Relaxed structures from a DFT study of Si on O's site in Y3Al5O12 (Ia-3d)

They can include metastable forms and reference structures, such as a clean host or a free molecule. Learned potentials proposed many of the starting structures, and made any amorphous part.

A periodic cell (Al40O95SiY24, charge -1, atomic moments summing to 0.6 μB), relaxed in r2SCAN:
160
Lattice="0 0 -12.0104 0 12.0104 0 12.0104 0 0" pbc="T T T"
Y 3.061 1.502 -11.961
Al 3.003 4.51 -11.996
Al 0.009 5.988 -12.002
Al 6.009 6 -11.993
Y 3 7.495 -11.975
Al 9.016 7.5 -11.998
Al 3.048 10.479 -11.961
Y 9.016 10.501 -12.007
Al 6.027 11.989 -11.999
Al 12.003 11.988 -11.966
O 5.412 1.781 -11.639
O 6.602 4.22 -11.631
O 0.599 7.777 -11.622
O 11.366 10.205 -11.567
O 7.798 0.367 -11.402
O 4.22 5.637 -11.386
O 10.227 6.359 -11.401
O 1.823 11.626 -11.395
O 9.6 2.637 -10.817
O 2.405 3.374 -10.791
O 8.402 8.62 -10.785
O 3.642 9.339 -10.762
Y 0.01 2.992 -10.541
Al 5.997 3.006 -10.504
Y 6.006 8.998 -10.487
Al 12.004 8.981 -10.487
O 11.635 0.62 -10.243
O 0.377 5.398 -10.218
O 6.367 6.607 -10.21
O 5.645 11.404 -10.208
O 3.383 1.211 -9.601
O 8.616 4.789 -9.63
O 2.636 7.209 -9.593
O 9.341 10.786 -9.625
O 7.202 2.398 -9.376
O 4.781 3.607 -9.374
O 10.782 8.377 -9.37
O 1.228 9.579 -9.377
Al 10.476 0.005 -9.071
Y 1.521 11.969 -9.057
Al 2.989 2.998 -8.991
Al 8.992 3.002 -9.029
Al 1.501 5.997 -8.999
Y 4.501 5.997 -8.99
Al 7.495 5.998 -9.003
Y 10.496 5.995 -9.02
Al 3.022 8.993 -8.976
Al 8.999 8.995 -9.006
Al 4.499 11.995 -8.99
Y 7.488 12.008 -9.001
O 1.201 2.441 -8.669
O 10.775 3.648 -8.699
O 4.8 8.362 -8.618
O 7.211 9.598 -8.626
O 9.346 1.212 -8.462
O 2.635 4.793 -8.389
O 8.628 7.206 -8.397
O 3.402 10.747 -8.434
O 11.603 11.361 -7.893
O 5.622 0.609 -7.783
O 6.37 5.394 -7.784
O 0.361 6.621 -7.799
Al 11.986 3.049 -7.558
Y 5.975 2.988 -7.5
Y 0.009 8.975 -7.519
Al 5.991 9.005 -7.489
O 3.597 2.64 -7.213
O 8.384 3.37 -7.241
O 2.413 8.637 -7.201
O 9.59 9.361 -7.233
O 1.875 0.359 -6.908
O 10.211 5.63 -6.608
O 4.22 6.371 -6.594
O 7.762 11.639 -6.632
O 11.242 1.85 -6.539
O 0.582 4.257 -6.406
O 6.607 7.793 -6.361
O 5.392 10.216 -6.357
Al 11.894 0.003 -6.224
Al 2.954 1.469 -6.018
Y 8.989 1.494 -6.008
Y 3.002 4.495 -5.99
Al 8.957 4.52 -6.039
Al 5.996 6.01 -5.996
Al 0.001 6.051 -6.017
Al 3.015 7.511 -5.987
Y 9.011 7.512 -6.001
Al 8.969 10.497 -6.035
Al 5.981 12 -6.006
Y 2.917 10.543 -5.919
O 0.6 10.17 -5.721
O 6.592 1.785 -5.629
O 5.402 4.221 -5.632
O 11.394 7.804 -5.639
O 10.187 11.629 -5.491
O 4.202 0.354 -5.393
O 7.776 5.654 -5.402
O 1.786 6.381 -5.399
O 2.495 2.667 -4.778
O 9.517 3.411 -4.788
O 3.616 8.625 -4.763
O 8.393 9.381 -4.794
Al 5.988 3.002 -4.5
Y 11.771 3.24 -4.54
Al 0.012 9.026 -4.504
Y 6.002 9.017 -4.486
Si 0.78 0.849 -4.307
O 11.624 5.511 -4.209
O 5.636 6.615 -4.202
O 6.408 11.407 -4.22
O 8.654 1.218 -3.611
O 3.385 4.799 -3.592
O 9.375 7.244 -3.613
O 4.8 2.394 -3.351
O 7.197 3.618 -3.364
O 1.223 8.409 -3.355
O 10.807 9.616 -3.369
O 2.781 10.698 -3.412
Y 10.591 0.058 -2.971
Al 3.003 2.999 -2.976
Al 8.954 3.016 -2.98
Y 1.513 6.005 -2.989
Al 4.515 5.998 -2.984
Y 7.504 6.025 -2.993
Al 10.494 6.053 -2.971
Al 9.027 9.027 -3.006
Y 4.569 12.003 -2.997
Al 7.549 12.001 -3.002
Al 3.062 8.955 -2.947
O 10.69 2.509 -2.575
O 1.212 3.654 -2.649
O 7.261 8.388 -2.621
O 4.862 9.546 -2.601
Al 1.694 11.844 -2.613
O 9.351 4.833 -2.389
O 3.382 7.199 -2.361
O 8.665 10.789 -2.387
O 2.811 1.175 -2.183
O 6.411 0.582 -1.778
O 5.649 5.404 -1.772
O 11.646 6.606 -1.764
O 0.379 11.259 -1.618
Al 0.016 2.976 -1.537
Y 5.99 3.007 -1.494
Al 6.062 8.979 -1.471
Y 12.006 8.986 -1.478
O 8.347 2.641 -1.205
O 3.621 3.405 -1.2
O 9.63 8.626 -1.205
O 2.425 9.343 -1.155
O 10.225 0.375 -0.6
O 1.792 5.641 -0.589
O 7.796 6.375 -0.587
O 4.271 11.586 -0.555
O 0.613 1.761 -0.393
O 11.431 4.208 -0.377
O 5.422 7.779 -0.348
O 6.655 10.2 -0.342
Al 8.995 1.503 -0.015
Y 9.01 4.5 -0.009

A periodic cell (Al40O95SiY24, charge +1, atomic moments summing to 0.6 μB), relaxed in r2SCAN:
160
Lattice="0 0 -12.0104 0 12.0104 0 12.0104 0 0" pbc="T T T"
Al 2.993 4.514 -11.981
Al 0.003 5.993 -12.005
Al 5.999 6.002 -12.004
Y 3.001 7.499 -11.985
Al 9.007 7.501 -12.008
Al 3.046 10.483 -11.962
Y 9.017 10.501 -12
Al 6.03 11.988 -11.997
Al 11.997 12 -11.98
Y 3.072 1.496 -11.931
O 5.406 1.778 -11.635
O 6.597 4.219 -11.641
O 0.607 7.783 -11.625
O 11.388 10.216 -11.596
O 7.8 0.365 -11.4
O 4.211 5.639 -11.383
O 10.225 6.365 -11.41
O 1.816 11.634 -11.404
O 9.609 2.637 -10.815
O 2.395 3.371 -10.781
O 8.41 8.624 -10.787
O 3.628 9.348 -10.758
Y 0.001 3.005 -10.543
Al 5.998 3.006 -10.507
Al 0.001 8.996 -10.494
Y 6.014 8.991 -10.494
O 11.642 0.624 -10.244
O 0.377 5.399 -10.227
O 6.368 6.61 -10.217
O 5.642 11.395 -10.209
O 3.378 1.213 -9.566
O 8.622 4.8 -9.627
O 2.631 7.217 -9.598
O 9.36 10.794 -9.626
O 7.21 2.402 -9.383
O 4.777 3.602 -9.372
O 10.792 8.398 -9.367
O 1.223 9.608 -9.371
Al 10.479 0.022 -9.066
Y 1.511 11.987 -9.05
Al 2.987 3.017 -9.001
Al 8.999 3.012 -9.036
Al 1.496 6.007 -9.005
Y 4.502 6.005 -9.003
Al 7.499 6.011 -9.004
Y 10.5 6.009 -9.029
Al 3.012 8.996 -8.984
Al 9.006 9.006 -9.005
Al 4.51 11.99 -8.99
Y 7.497 12.009 -9.012
O 10.788 3.654 -8.692
O 1.21 2.417 -8.647
O 4.793 8.383 -8.612
O 7.221 9.605 -8.627
O 9.353 1.225 -8.444
O 2.625 4.794 -8.388
O 8.638 7.216 -8.387
O 3.381 10.775 -8.393
O 11.609 11.409 -7.866
O 5.627 0.61 -7.779
O 6.369 5.401 -7.785
O 0.361 6.628 -7.8
Al 11.999 3.063 -7.555
Y 6.007 3.012 -7.515
Al 6.007 9.004 -7.493
Y 12.003 9.016 -7.514
O 3.605 2.676 -7.185
O 8.379 3.381 -7.25
O 2.39 8.639 -7.199
O 9.617 9.391 -7.221
O 1.813 0.365 -6.742
O 10.223 5.626 -6.588
O 4.196 6.352 -6.6
O 7.796 11.648 -6.618
O 11.25 1.886 -6.496
O 0.618 4.253 -6.385
O 6.603 7.788 -6.362
O 5.406 10.217 -6.361
Al 11.902 0.049 -6.198
Al 3.072 1.426 -6.116
Al 8.937 4.538 -6.051
Y 8.962 1.514 -6.027
Y 2.995 4.524 -6.003
Al 5.993 6.01 -5.999
Al 0.007 6.078 -6.029
Al 3.004 7.506 -5.994
Y 9.006 7.528 -6.003
Y 2.98 10.486 -5.965
Al 9.011 10.521 -6.008
Al 6.014 11.994 -6.008
O 0.591 10.273 -5.652
O 6.594 1.79 -5.633
O 5.385 4.218 -5.635
O 11.417 7.833 -5.644
O 4.229 0.329 -5.407
O 7.767 5.664 -5.401
O 1.784 6.379 -5.393
O 10.232 11.673 -5.419
O 9.47 3.419 -4.791
O 3.619 8.622 -4.78
O 8.414 9.395 -4.792
O 2.251 2.285 -4.737
Y 11.656 3.32 -4.573
Al 5.981 3.002 -4.503
Al 0.021 9.043 -4.501
Y 6.019 8.999 -4.494
Si 1.004 1.063 -4.318
O 11.613 5.522 -4.215
O 5.614 6.594 -4.211
O 6.413 11.402 -4.218
O 8.654 1.218 -3.613
O 3.346 4.723 -3.64
O 9.37 7.248 -3.614
O 2.758 10.713 -3.472
O 4.749 2.397 -3.389
O 7.179 3.604 -3.355
O 1.223 8.409 -3.362
O 10.813 9.639 -3.372
Al 7.543 -0.001 -3.002
Y 10.547 0.025 -2.993
Al 8.938 3.004 -2.976
Y 1.493 6.003 -2.988
Al 4.489 5.955 -3.011
Y 7.49 6.021 -2.998
Al 10.482 6.063 -2.967
Al 3.052 8.953 -2.969
Al 9.026 9.024 -3.006
Y 4.588 11.977 -2.985
Al 3.008 2.977 -2.894
O 1.2 3.593 -2.694
O 10.726 2.439 -2.638
O 7.255 8.401 -2.632
O 4.843 9.556 -2.616
Al 1.726 11.83 -2.59
O 9.365 4.81 -2.41
O 3.364 7.172 -2.397
O 8.693 10.816 -2.4
O 2.821 1.167 -2.163
O 6.407 0.595 -1.782
O 5.624 5.387 -1.786
O 11.644 6.614 -1.77
O 0.345 11.299 -1.689
Al 0 2.973 -1.542
Y 5.99 3.005 -1.49
Al 6.048 8.98 -1.482
Y 11.999 8.981 -1.477
O 8.368 2.639 -1.21
O 3.613 3.403 -1.183
O 9.625 8.632 -1.214
O 2.423 9.368 -1.179
O 10.223 0.378 -0.619
O 1.784 5.631 -0.605
O 7.788 6.374 -0.606
O 4.271 11.584 -0.561
O 0.608 1.763 -0.403
O 11.421 4.204 -0.397
O 5.404 7.781 -0.359
O 6.651 10.203 -0.357
Al 8.998 1.502 -0.01
Y 9.004 4.505 -0.003

A periodic cell (Al40O95SiY24, charge +3, atomic moments summing to 0.6 μB), relaxed in r2SCAN:
160
Lattice="0 0 -12.0104 0 12.0104 0 12.0104 0 0" pbc="T T T"
Al 11.956 0.006 -11.981
Al 8.998 1.51 -11.999
Al 2.975 4.516 -11.989
Y 9.006 4.507 -11.995
Al 0 5.989 -12.001
Al 6.004 6.003 -12.005
Y 3.02 7.492 -11.988
Al 8.989 7.497 -12
Y 8.988 10.513 -11.997
Y 3.022 1.531 -11.889
Al 3.103 10.543 -11.873
O 0.642 7.8 -11.661
O 5.389 1.791 -11.632
O 6.595 4.217 -11.631
O 11.387 10.212 -11.626
O 7.781 0.376 -11.405
O 4.199 5.642 -11.408
O 10.227 6.379 -11.411
O 1.805 11.653 -11.44
O 9.619 2.634 -10.785
O 2.389 3.39 -10.769
O 8.397 8.638 -10.792
O 3.642 9.335 -10.781
Al 6.006 3.003 -10.49
Y 11.99 3.008 -10.498
Al 0.015 9.001 -10.511
Y 6.037 8.984 -10.499
O 11.648 0.61 -10.234
O 0.369 5.4 -10.226
O 6.377 6.605 -10.221
O 5.607 11.407 -10.246
O 3.373 1.216 -9.596
O 8.65 4.792 -9.604
O 2.637 7.215 -9.619
O 9.365 10.803 -9.633
O 7.228 2.394 -9.373
O 4.782 3.598 -9.357
O 10.806 8.401 -9.382
O 1.238 9.616 -9.394
Y 7.507 0.006 -9.016
Al 10.492 0.007 -9.046
Al 2.992 3.021 -8.991
Al 9.016 3.005 -8.999
Al 1.501 6.006 -9.014
Y 4.515 6.007 -9.012
Al 7.513 6.009 -9.002
Y 10.507 6.01 -9.006
Al 3.016 8.99 -8.99
Al 9.014 9.015 -9.005
Y 1.507 11.988 -9.033
Al 4.517 12.005 -8.995
O 1.223 2.389 -8.627
O 10.808 3.595 -8.599
O 4.798 8.396 -8.626
O 7.227 9.628 -8.635
O 9.39 1.217 -8.389
O 2.627 4.794 -8.388
O 8.645 7.228 -8.398
O 3.382 10.789 -8.408
O 11.63 11.393 -7.851
O 5.644 0.609 -7.786
O 6.381 5.394 -7.788
O 0.374 6.619 -7.798
Al 0.032 2.997 -7.479
Y 6.033 3.019 -7.499
Al 6.017 9.011 -7.505
Y 12.008 8.986 -7.526
O 3.592 2.657 -7.185
O 8.393 3.37 -7.216
O 2.388 8.638 -7.226
O 9.639 9.398 -7.22
O 1.79 0.351 -6.681
O 10.228 5.64 -6.593
O 4.208 6.346 -6.632
O 7.833 11.659 -6.591
O 0.632 4.236 -6.352
O 6.613 7.791 -6.377
O 5.42 10.228 -6.369
O 11.48 1.788 -6.274
Al 11.995 11.965 -6.171
Al 3.049 1.432 -6.095
Y 8.989 1.517 -6
Y 3.008 4.541 -6.046
Al 8.966 4.534 -6.028
Al 6.008 6.009 -6.006
Al 0.007 6.059 -6.028
Al 3.005 7.49 -6.046
Y 9.007 7.525 -6.014
Y 3.02 10.475 -6.014
Al 9.057 10.529 -5.995
Al 6.04 11.999 -6.022
O 6.594 1.787 -5.613
O 5.373 4.219 -5.619
O 11.431 7.822 -5.639
O 0.612 10.263 -5.639
O 4.236 0.347 -5.411
O 7.774 5.653 -5.394
O 1.788 6.388 -5.398
O 10.305 11.675 -5.372
O 9.539 3.411 -4.782
O 3.655 8.579 -4.837
O 8.419 9.403 -4.795
O 2.327 2.361 -4.676
Al 5.973 3.003 -4.491
Y 11.754 3.272 -4.495
Al 0.017 9.037 -4.499
Y 6.06 8.999 -4.516
O 11.621 5.492 -4.211
O 5.629 6.62 -4.216
O 6.407 11.407 -4.22
Si 1.398 1.101 -3.869
O 8.657 1.22 -3.611
O 3.357 4.83 -3.641
O 9.361 7.238 -3.617
O 2.761 10.662 -3.611
O 4.705 2.411 -3.353
O 7.18 3.591 -3.351
O 10.787 9.616 -3.385
O 1.228 8.438 -3.331
Y 4.593 0.002 -3.085
Al 3.112 8.908 -3.104
Al 7.537 0.007 -2.999
Y 10.519 0.007 -2.983
Al 8.955 3.004 -2.97
Al 4.511 6.032 -3.001
Y 7.493 6.014 -2.999
Al 10.468 6.039 -2.983
Y 1.472 6.066 -3.005
Al 9.002 9.017 -3.017
Al 3.056 3.195 -2.937
O 1.231 3.619 -2.659
O 10.748 2.427 -2.616
O 7.245 8.404 -2.634
O 4.829 9.564 -2.648
O 2.418 0.94 -2.474
O 9.36 4.797 -2.401
O 3.363 7.233 -2.368
O 8.674 10.815 -2.393
Al 1.918 11.171 -2.177
O 6.376 0.617 -1.807
O 5.604 5.384 -1.784
O 11.624 6.609 -1.779
O 0.267 11.319 -1.761
Al 0.008 2.982 -1.507
Y 6.028 3.01 -1.47
Y 11.849 8.921 -1.475
Al 6.032 8.992 -1.498
O 2.38 9.656 -1.251
O 8.374 2.639 -1.197
O 3.551 3.339 -1.194
O 9.592 8.631 -1.213
O 4.185 11.684 -0.663
O 10.212 0.382 -0.603
O 1.787 5.644 -0.626
O 7.782 6.366 -0.606
O 0.622 1.769 -0.379
O 11.421 4.209 -0.378
O 5.397 7.785 -0.373
O 6.598 10.232 -0.373
Al 6.017 0.011 -0.008

A periodic cell (Al40O95SiY24, charge +6), relaxed in r2SCAN:
160
Lattice="0 0 -12.0104 0 12.0104 0 12.0104 0 0" pbc="T T T"
Al 9 1.477 -11.993
Al 2.953 4.493 -12.002
Al 5.994 5.986 -11.997
Al 8.969 7.47 -11.996
Y 8.938 10.476 -11.986
Al 6.015 11.99 -12.006
Al 0.009 6.011 -11.909
Y 3.031 7.469 -11.95
Al 3.042 10.567 -11.855
Al 11.883 11.987 -11.876
Y 3.191 1.546 -11.802
Y 8.95 4.5 -11.794
O 11.46 10.203 -11.722
O 5.42 1.785 -11.61
O 6.607 4.195 -11.613
O 0.64 7.782 -11.636
O 1.763 11.756 -11.488
O 7.77 0.362 -11.416
O 4.188 5.617 -11.408
O 10.208 6.399 -11.354
O 9.605 2.579 -10.755
O 2.365 3.362 -10.768
O 8.373 8.615 -10.794
O 3.61 9.348 -10.791
Y 0.003 3.02 -10.457
Al 6.02 2.995 -10.451
Al 0.026 9.015 -10.508
Y 6.025 8.983 -10.482
O 11.639 0.625 -10.21
O 0.39 5.411 -10.172
O 6.396 6.574 -10.227
O 5.601 11.407 -10.225
O 9.377 10.789 -9.663
O 3.395 1.216 -9.564
O 8.65 4.768 -9.56
O 2.647 7.222 -9.601
O 10.814 8.419 -9.385
O 1.241 9.652 -9.408
O 7.233 2.382 -9.339
O 4.78 3.584 -9.344
Y 1.526 0.007 -8.993
Al 9.014 2.967 -8.96
Al 1.523 6.016 -8.971
Y 4.52 5.992 -8.994
Al 7.511 6.002 -8.973
Y 10.521 6.01 -8.975
Al 3.012 9.001 -8.984
Al 9.015 9.004 -9.007
Al 4.53 12.005 -8.953
Y 7.505 11.997 -9.006
Al 10.479 12.001 -9.038
Al 3 3.017 -8.943
O 1.229 2.356 -8.617
O 10.807 3.566 -8.607
O 4.795 8.408 -8.624
O 7.236 9.621 -8.627
O 2.639 4.79 -8.367
O 8.656 7.217 -8.382
O 3.367 10.807 -8.384
O 9.395 1.188 -8.345
O 11.637 11.376 -7.867
O 5.667 0.61 -7.761
O 6.383 5.384 -7.767
O 0.376 6.645 -7.778
Al 0.028 2.971 -7.499
Y 6.007 3.001 -7.475
Y 0.008 8.985 -7.523
Al 6.017 9.013 -7.498
O 3.572 2.634 -7.152
O 8.405 3.347 -7.19
O 2.376 8.664 -7.22
O 9.643 9.381 -7.221
O 10.239 5.621 -6.554
O 4.224 6.367 -6.626
O 7.829 11.631 -6.559
O 1.747 0.375 -6.524
O 0.628 4.239 -6.417
O 6.617 7.792 -6.357
O 5.41 10.24 -6.366
O 11.495 1.761 -6.26
Al 11.972 11.938 -6.216
Al 3.021 7.513 -6.053
Al 6.033 0.002 -6.008
Y 8.992 1.486 -6.023
Y 3.017 4.533 -6.023
Al 8.984 4.502 -5.998
Al 5.996 6.008 -6.007
Al 0.031 6.064 -6.035
Y 8.998 7.492 -6.035
Y 3.035 10.519 -6.023
Al 9.042 10.485 -5.992
Al 2.969 1.516 -5.934
O 6.631 1.794 -5.573
O 5.361 4.23 -5.593
O 11.418 7.811 -5.606
O 0.58 10.298 -5.578
O 4.227 0.398 -5.38
O 7.772 5.621 -5.365
O 1.807 6.41 -5.4
O 10.303 11.641 -5.366
O 9.589 3.341 -4.762
O 3.643 8.616 -4.83
O 8.467 9.343 -4.758
O 2.32 2.61 -4.663
Y 11.958 3.227 -4.609
Al 5.981 3.02 -4.49
Al 0.013 9.029 -4.496
Y 6.033 9.017 -4.521
O 11.747 5.425 -4.234
O 5.598 6.617 -4.187
O 6.392 11.404 -4.205
O 8.675 1.177 -3.551
O 2.747 10.761 -3.634
O 3.281 4.85 -3.527
O 9.357 7.074 -3.526
O 4.745 2.419 -3.344
O 7.204 3.646 -3.332
O 1.232 8.459 -3.322
O 10.793 9.561 -3.325
Y 4.593 0.059 -3.12
Al 8.838 2.936 -3.075
Al 3.121 8.965 -3.112
Y 10.378 11.781 -3.054
Al 3.065 3.129 -2.998
Al 10.569 5.94 -3.035
Al 4.48 6.038 -2.953
Y 7.402 6.047 -3.031
Y 1.524 6.19 -3.027
Al 8.967 8.925 -2.979
Al 7.489 11.993 -2.962
O 11.319 1.868 -2.802
O 7.211 8.361 -2.628
O 4.809 9.604 -2.633
O 1.101 3.292 -2.451
O 10.043 4.309 -2.444
O 8.587 10.741 -2.38
O 2.381 1.067 -2.251
O 3.375 7.296 -2.342
Al 1.993 11.23 -2.182
Si 0.797 1.53 -2.035
O 0.367 11.788 -1.944
O 6.361 0.643 -1.79
O 5.594 5.368 -1.769
O 11.635 6.545 -1.773
Al 11.436 3.449 -1.631
Y 11.851 8.789 -1.462
Al 6.001 8.989 -1.489
Y 5.993 3.018 -1.442
O 2.27 9.732 -1.254
O 8.521 2.65 -1.238
O 3.56 3.317 -1.202
O 9.583 8.596 -1.209
O 7.826 6.286 -0.671
O 10.2 0.322 -0.601
O 1.761 5.624 -0.631
O 4.178 11.661 -0.649
O 0.422 1.84 -0.475
O 5.406 7.765 -0.36
O 6.59 10.22 -0.369
O 11.331 4.283 -0.163

A periodic cell (Al40O95SiY24, charge +5, atomic moments summing to 0.5 μB), relaxed in r2SCAN:
160
Lattice="0 0 -12.0104 0 12.0104 0 12.0104 0 0" pbc="T T T"
Al 3 4.506 -11.959
Y 9.005 4.488 -12
Al 0.013 5.929 -11.975
Y 3.008 7.459 -11.962
Al 8.934 7.464 -11.976
Y 8.961 10.498 -12.004
Al 3.071 10.559 -11.994
Y 3.034 1.516 -11.939
Al 11.969 0.037 -11.829
O 11.467 10.206 -11.757
O 0.644 7.774 -11.67
O 5.413 1.776 -11.636
O 6.609 4.209 -11.639
O 10.237 6.385 -11.458
O 1.768 11.628 -11.483
O 7.825 0.358 -11.433
O 4.204 5.652 -11.391
O 3.584 9.358 -10.852
O 9.651 2.611 -10.798
O 2.377 3.363 -10.782
O 8.387 8.638 -10.795
Al 6.016 2.995 -10.501
Y 12.005 3.015 -10.488
Al 0.042 9.013 -10.533
Y 6.02 8.989 -10.523
O 5.64 11.39 -10.258
O 11.64 0.61 -10.168
O 0.371 5.394 -10.214
O 6.383 6.612 -10.24
O 9.392 10.791 -9.651
O 3.366 1.202 -9.621
O 8.659 4.787 -9.628
O 2.626 7.221 -9.64
O 7.239 2.389 -9.386
O 4.787 3.6 -9.384
O 10.82 8.411 -9.418
O 1.231 9.636 -9.399
Al 3.005 3.021 -9.019
Al 9.019 2.997 -9.013
Al 1.504 6.009 -9.002
Y 4.524 6.009 -9.019
Al 7.515 6 -9.021
Y 10.508 5.997 -8.998
Al 3.003 8.993 -9.038
Al 9.018 9.005 -9.018
Y 1.507 12.006 -8.993
Al 4.527 12.004 -9.043
Y 7.507 12.007 -9.022
Al 10.483 12.003 -8.987
O 4.783 8.405 -8.668
O 7.233 9.611 -8.658
O 1.24 2.382 -8.626
O 10.818 3.604 -8.621
O 9.373 1.211 -8.384
O 2.64 4.8 -8.398
O 8.655 7.216 -8.409
O 3.385 10.789 -8.434
O 5.629 0.608 -7.813
O 6.376 5.401 -7.8
O 0.383 6.608 -7.773
O 11.636 11.39 -7.813
Al 0.036 3.003 -7.5
Y 6.046 3.02 -7.523
Al 6.017 8.995 -7.545
Y 12.008 8.995 -7.538
O 3.617 2.682 -7.219
O 8.399 3.38 -7.232
O 2.391 8.628 -7.245
O 9.644 9.376 -7.233
O 1.802 0.335 -6.632
O 10.236 5.63 -6.591
O 4.19 6.372 -6.616
O 7.8 11.632 -6.62
O 11.431 1.788 -6.355
O 6.609 7.785 -6.393
O 5.41 10.207 -6.405
O 0.669 4.2 -6.333
Al 3.116 1.414 -6.186
Y 3.03 4.543 -6.059
Y 3.064 10.483 -6.149
Al 11.958 11.992 -6.108
Y 8.971 1.504 -6.038
Al 8.978 4.519 -6.022
Al 0.009 6.023 -6.006
Al 6.006 6.001 -6.018
Al 2.972 7.501 -6.025
Y 9.001 7.501 -6.033
Al 9.028 10.514 -6.03
Al 6.032 12.001 -6.041
O 6.613 1.78 -5.639
O 5.38 4.215 -5.627
O 11.431 7.802 -5.607
O 0.587 10.28 -5.645
O 4.269 0.331 -5.447
O 7.778 5.648 -5.392
O 10.242 11.65 -5.391
O 1.785 6.396 -5.319
O 9.567 3.38 -4.792
O 3.571 8.667 -4.81
O 8.422 9.387 -4.808
O 2.368 2.161 -4.707
Y 6.073 9.011 -4.567
Al 11.946 9.084 -4.552
Al 6.003 2.992 -4.508
Y 11.786 3.115 -4.537
O 11.623 5.386 -4.222
O 5.592 6.617 -4.229
O 6.382 11.387 -4.213
O 0.326 0.7 -4.105
Si 1.877 0.878 -3.769
O 2.475 11.318 -3.806
O 3.366 4.696 -3.657
O 8.65 1.204 -3.618
O 9.39 7.244 -3.601
O 4.781 2.378 -3.351
O 7.208 3.591 -3.369
O 1.274 8.839 -3.332
O 10.807 9.658 -3.322
Al 3.245 8.689 -3.05
Y 4.625 0.015 -2.974
Y 10.443 0.048 -3.002
Al 8.968 3.007 -2.987
Y 1.472 5.796 -2.979
Al 4.52 5.905 -3.036
Y 7.492 6.006 -3.008
Al 10.46 5.974 -3.035
Al 8.945 9.017 -3.035
Al 7.526 12.001 -3.017
Al 3.111 3.077 -2.859
O 1.218 3.534 -2.691
O 7.202 8.405 -2.674
O 4.775 9.581 -2.687
O 10.758 2.395 -2.627
Al 1.479 10.491 -2.585
O 2.586 1.3 -2.375
O 9.351 4.779 -2.404
O 3.315 7.073 -2.401
O 8.648 10.795 -2.401
O 6.406 0.607 -1.801
O 5.621 5.353 -1.798
O 11.648 6.528 -1.83
Y 6.063 2.995 -1.473
Al 12 2.951 -1.504
Al 6.013 8.989 -1.519
Y 11.64 8.674 -1.429
O 2.482 9.616 -1.405
O 8.412 2.612 -1.208
O 3.628 3.386 -1.156
O 9.494 8.595 -1.221
O 10.296 0.329 -0.637
O 1.78 5.596 -0.614
O 7.758 6.349 -0.62
O 4.24 11.684 -0.648
O 0.589 1.709 -0.399
O 11.435 4.184 -0.378
O 5.362 7.779 -0.413
O 6.603 10.219 -0.404
Al 6.035 0.01 0.001
Al 9.051 1.487 -0.007
Al 6 5.986 -0.006

A periodic cell (Al20O47SiY12, charge +2), relaxed in r2SCAN:
80
Lattice="6.0052 6.0052 -6.0052 6.0052 6.0052 6.0052 6.0052 -6.0052 -6.0052" pbc="T T T"
O 11.674 0.621 -10.274
Al 10.465 -0.002 -9.188
Al 9.073 2.963 -8.955
O 13.24 2.342 -8.557
O 9.442 1.168 -8.348
Al 12.027 3.107 -7.526
O 8.399 3.386 -7.178
O 7.68 -0.34 -6.659
Al 11.171 0.33 -6.492
O 6.644 -4.238 -6.392
O 11.135 2.071 -6.415
O 12.661 4.276 -6.381
Al 8.816 -1.513 -6.017
Al 5.992 -0.003 -5.993
Al 9.037 4.53 -5.99
Y 14.992 4.505 -5.999
Y 8.718 1.61 -5.843
O 6.531 1.826 -5.59
O 9.91 -0.278 -5.418
O 7.81 5.65 -5.399
O 13.794 6.398 -5.384
O 8.363 -2.663 -4.765
O 14.369 2.591 -4.776
O 9.567 3.437 -4.712
Y 6.05 -3.041 -4.491
Al 5.965 3.062 -4.46
Y 11.934 3.201 -4.515
O 6.44 -0.605 -4.218
O 11.641 5.437 -4.207
O 15.332 4.783 -3.677
O 9.372 7.218 -3.599
O 8.626 1.251 -3.548
O 4.776 2.442 -3.327
O 7.205 3.631 -3.333
O 13.257 8.356 -3.283
Y 7.526 5.976 -3.066
Y 4.565 0.002 -2.991
Al 7.519 0.007 -2.975
Y 10.482 -0.024 -2.971
Al 9.005 3.013 -2.963
Al 14.991 3.001 -2.992
Al 10.505 6.024 -2.98
Y 13.505 6.022 -2.957
Al 9.01 8.988 -2.985
O 4.85 -2.368 -2.683
O 10.86 2.322 -2.692
O 13.214 3.619 -2.653
O 8.659 -1.218 -2.401
O 9.404 4.787 -2.362
O 2.678 1.208 -2.342
O 5.563 5.403 -1.918
O 6.398 0.647 -1.775
O 11.596 6.637 -1.757
Al 12.045 2.95 -1.523
Y 6.009 3.013 -1.481
Y 11.985 9.026 -1.476
O 8.444 2.641 -1.202
O 3.564 3.425 -1.197
O 9.638 8.638 -1.191
O 4.26 -0.368 -0.583
O 10.218 0.359 -0.633
O 11.451 4.171 -0.374
O 7.977 6.271 -0.394
Al 6.033 0.048 -0.002
Y 3.031 1.51 0.005
Al 9.012 1.482 0.002
Y 9.246 4.409 -0.008
Al 9.145 7.522 0.075
O 5.422 1.821 0.372
O 11.4 10.257 0.388
O 6.829 4.143 0.531
O 10.308 6.36 0.683
Si 6.852 5.848 0.867
O 9.655 2.561 1.243
Al 6.055 2.923 1.577
O 8.773 4.716 2.49
O 4.805 3.616 2.617
Al 7.641 5.905 3.135
O 6.363 5.399 4.219
Al 6.018 6.017 5.987
